Relaxed structures: Mg3Ag13

In Mg3Ag13, one Ag atom in 26 (site 8 of 9) was replaced by Cd or In. All runs used one cell of 32 atoms, in which the atoms and the lattice relaxed.

Cd substituting for Ag (site 8 of 9) in Mg3Ag13 (P4mm), 1 in 26, relaxed in PBEsol (VASP):
32
Lattice="-4.0755 4.0741 0 -4.0755 -4.0741 0 4.0755 0 16.3369" pbc="T T T"
Ag -4.075 -2.037 0.037
Ag -6.113 0 0.047
Ag -2.038 0 0.036
Ag -4.075 2.037 0.037
Ag -2.038 -2.037 2.06
Mg -4.072 0 2.104
Mg -0.003 0 2.104
Ag -2.038 2.037 2.06
Ag -4.075 -2.037 4.101
Ag -6.113 0 4.1
Ag -2.038 0 4.102
Ag -4.075 2.037 4.101
Ag -2.038 -2.038 6.09
Ag -4.077 0 6.132
Ag 0.001 0 6.132
Ag -2.038 2.038 6.09
Ag -4.075 -2.037 8.125
Ag -6.113 0 8.128
Ag -2.038 0 8.114
Ag -4.075 2.037 8.125
Mg -2.038 -1.978 10.125
Mg -2.038 1.978 10.125
Ag -4.096 0 10.163
Ag 0.02 0 10.163
Ag 0 -2.037 12.243
Ag -2.038 0 12.24
Cd 2.038 0 12.241
Ag 0 2.037 12.243
Ag -2.038 -2.059 14.344
Mg -4.014 0 14.331
Mg -0.062 0 14.331
Ag -2.038 2.059 14.344

In substituting for Ag (site 8 of 9) in Mg3Ag13 (P4mm), 1 in 26, relaxed in PBEsol (VASP):
32
Lattice="-4.0642 4.0649 0 -4.0642 -4.0649 0 4.0642 0 16.4828" pbc="T T T"
Ag -4.064 -2.032 0.05
Ag -4.064 2.032 0.05
Ag -6.096 0 0.061
Ag -2.032 0 0.056
Ag -2.032 -2.035 2.089
Mg -4.061 0 2.134
Mg -0.003 0 2.134
Ag -2.032 2.035 2.089
Ag -4.064 -2.032 4.14
Ag -6.096 0 4.142
Ag -2.032 0 4.137
Ag -4.064 2.032 4.14
Ag -2.032 -2.033 6.138
Ag -2.032 2.033 6.138
Ag -4.064 0 6.178
Ag -0.001 0 6.178
Ag -4.064 -2.032 8.185
Ag -6.096 0 8.181
Ag -2.032 0 8.172
Ag -4.064 2.032 8.185
Mg -2.032 -1.945 10.176
Ag -4.101 0 10.245
Ag 0.037 0 10.245
Mg -2.032 1.945 10.176
Ag -2.032 0 12.345
In 2.032 0 12.35
Ag 0 -2.032 12.35
Ag 0 2.032 12.35
Ag -2.032 -2.069 14.478
Mg -3.975 0 14.495
Mg -0.09 0 14.495
Ag -2.032 2.069 14.478
